Relaxed structures: TiPdNi4

One point defect at a time was put into TiPdNi4: Ti vacancy; Ni vacancy; C interstitial. The perfect cell has 24 atoms. Its lattice was held, and the atoms relaxed.

A neutral Ti vacancy in TiPdNi4 (F-43m), 24-atom cell, relaxed in r2SCAN:
{"group": "P-43m", "cell": {"a": 6.592}, "sites": [["Ni", "4e", 0.3749, 0.3749, 0.6251], ["Ni", "12i", 0.125, 0.125, 0.6242], ["Pd", "4e", 0.2517, 0.2517, 0.2517], ["Ti", "3c", 0, 0.5, 0.5]]}

A neutral Ti vacancy in TiPdNi4 (F-43m), 24-atom cell, relaxed in PBEsol:
{"group": "P-43m", "cell": {"a": 6.568}, "sites": [["Ni", "4e", 0.3748, 0.3748, 0.6252], ["Ni", "12i", 0.1251, 0.1251, 0.6243], ["Pd", "4e", 0.2517, 0.2517, 0.2517], ["Ti", "3c", 0, 0.5, 0.5]]}

A neutral Ni vacancy in TiPdNi4 (F-43m), 24-atom cell, spin-polarized, relaxed in r2SCAN:
{"group": "R3m", "cell": {"a": 9.323, "c": 11.418}, "sites": [["Ni", "9b", 0.0822, 0.1644, 0.5356], ["Ni", "9b", 0.1652, 0.0826, 0.2156], ["Ni", "9b", 0.1672, 0.3344, 0.7089], ["Ni", "18c", 0.0005, 0.2511, 0.8748], ["Pd", "3a", 0, 0, 0.75], ["Pd", "9b", 0.0009, 0.5005, 0.7497], ["Ti", "3a", 0, 0, 0.9994], ["Ti", "9b", 0.1697, 0.3395, 0.3323]]}

A neutral Ni vacancy in TiPdNi4 (F-43m), 24-atom cell, spin-polarized, relaxed in PBEsol:
{"group": "R3m", "cell": {"a": 9.289, "c": 11.377}, "sites": [["Ni", "9b", 0.0824, 0.1648, 0.5341], ["Ni", "9b", 0.1654, 0.0827, 0.2166], ["Ni", "9b", 0.1667, 0.3335, 0.7086], ["Ni", "18c", 0.0004, 0.2506, 0.875], ["Pd", "3a", 0, 0, 0.7487], ["Pd", "9b", 0.002, 0.501, 0.7502], ["Ti", "3a", 0, 0, 0.0002], ["Ti", "9b", 0.1689, 0.3379, 0.3325]]}

A neutral C interstitial in TiPdNi4 (F-43m), 24-atom cell, relaxed in r2SCAN:
25
Lattice="-6.5921 0 0 0 0 -6.5921 0 -6.5921 0" pbc="T T T"
Ni -4.283 -5.75 -5.899
C -6.323 -5.296 -5.875
Ni -0.898 -2.517 -5.838
Ni -2.556 -0.853 -5.786
Ni -5.577 -3.759 -5.599
Pd -1.72 -5.02 -4.954
Pd -4.925 -1.523 -4.949
Ni -2.486 -2.538 -4.156
Ni -0.848 -0.897 -4.168
Ni -5.84 -5.715 -4.129
Ni -3.995 -4.261 -4.06
Ti -0.024 -3.301 -3.258
Ti -3.293 -0.06 -3.314
Ni -5.764 -0.882 -2.563
Ni -0.867 -5.872 -2.494
Ni -4.122 -2.552 -2.53
Ni -2.391 -4.141 -2.424
Pd -4.924 -5.022 -1.744
Pd -1.709 -1.757 -1.724
Ni -2.533 -5.849 -0.867
Ni -5.8 -2.567 -0.937
Ni -4.152 -0.915 -0.874
Ni -0.708 -4.354 -0.707
Ti -0.114 -0.378 -0.212
Ti -3.25 -3.325 -0.045

A neutral C interstitial in TiPdNi4 (F-43m), 24-atom cell, relaxed in PBEsol:
25
Lattice="-6.5683 0 0 0 0 -6.5683 0 -6.5683 0" pbc="T T T"
Ni -4.287 -5.737 -5.883
C -6.367 -5.263 -5.812
Ni -0.896 -2.506 -5.831
Ni -2.545 -0.842 -5.761
Ni -5.549 -3.747 -5.588
Pd -1.716 -4.999 -4.934
Pd -4.901 -1.518 -4.929
Ni -0.833 -0.892 -4.164
Ni -5.813 -5.691 -4.101
Ni -2.471 -2.527 -4.145
Ni -3.975 -4.253 -4.047
Ti -0.023 -3.286 -3.257
Ti -3.28 -0.063 -3.301
Ni -5.736 -0.879 -2.556
Ni -0.867 -5.859 -2.48
Ni -4.102 -2.544 -2.525
Ni -2.372 -4.118 -2.413
Pd -4.907 -5.003 -1.733
Pd -1.698 -1.743 -1.72
Ni -2.531 -5.824 -0.862
Ni -5.784 -2.565 -0.948
Ni -4.137 -0.919 -0.867
Ni -0.699 -4.353 -0.701
Ti -0.09 -0.376 -0.212
Ti -3.241 -3.313 -0.051
